CrAlHfN3 (I4mm)

This crystal was derived from CrTiHfN3 (I4mm; itself made from TiN by substitution) by replacing Ti by Al.

PBEsol: plane-wave DFT (VASP), gave the structure
MACE-MPA-0: machine-learned potential, relaxed for itself

Computing times, on virtual CPUs of a shared server
Method | k-points | One run
PBEsol (VASP) | 11×11×11 | 3.7 min on 2 CPUs
SCAN (VASP) | 11×11×11 | 2.4 min on 12 CPUs
MACE-MPA-0 | n/a | under 1 s on 1 CPU
One run is the wall time to compute the 6-atom cell from scratch, at fixed geometry with those k-points, plus any analysis of its bands, orbitals and charges, which differs between methods.

The density of states is a broadened average over interpolated bands, and can be 20% or more from the value at the Fermi level itself. Bulk CrAlHfN3 was computed with parallel spins. At its relaxed geometry under PBEsol, one antiparallel start ends about 150 meV per magnetic atom higher, and no other order was tried.

The crystal is tetragonal (I4mm). Its primitive cell in extended XYZ format, in Å:
6
Lattice="0 -3.0203 0 -3.0203 0 0 1.5101 -1.5101 -6.3289" pbc="T T T"
N 0 -3.02 -2.027
N -1.51 -1.51 -4.349
N 0 -3.02 -6.279
Al -1.51 -1.51 -6.254
Cr 0 -3.02 -4.215
Hf -1.51 -1.51 -2.192

Formation energy (eV/atom): PBEsol gives −1.235, MACE-MPA-0 gives −1.067
Spin moment per atom (μB): PBEsol gives 0.40
Volume per atom (Å³): PBEsol gives 9.62, MACE-MPA-0 gives 9.91
Bulk modulus (GPa): MACE-MPA-0 gives 237
Density of states at E_F (states/eV per atom): PBEsol gives 0.17

It has no band gap in PBEsol, and the states at the Fermi level are mainly Cr d and Hf d.

At 0 K, MACE-MPA-0 finds no imaginary vibration in a supercell of 24 atoms.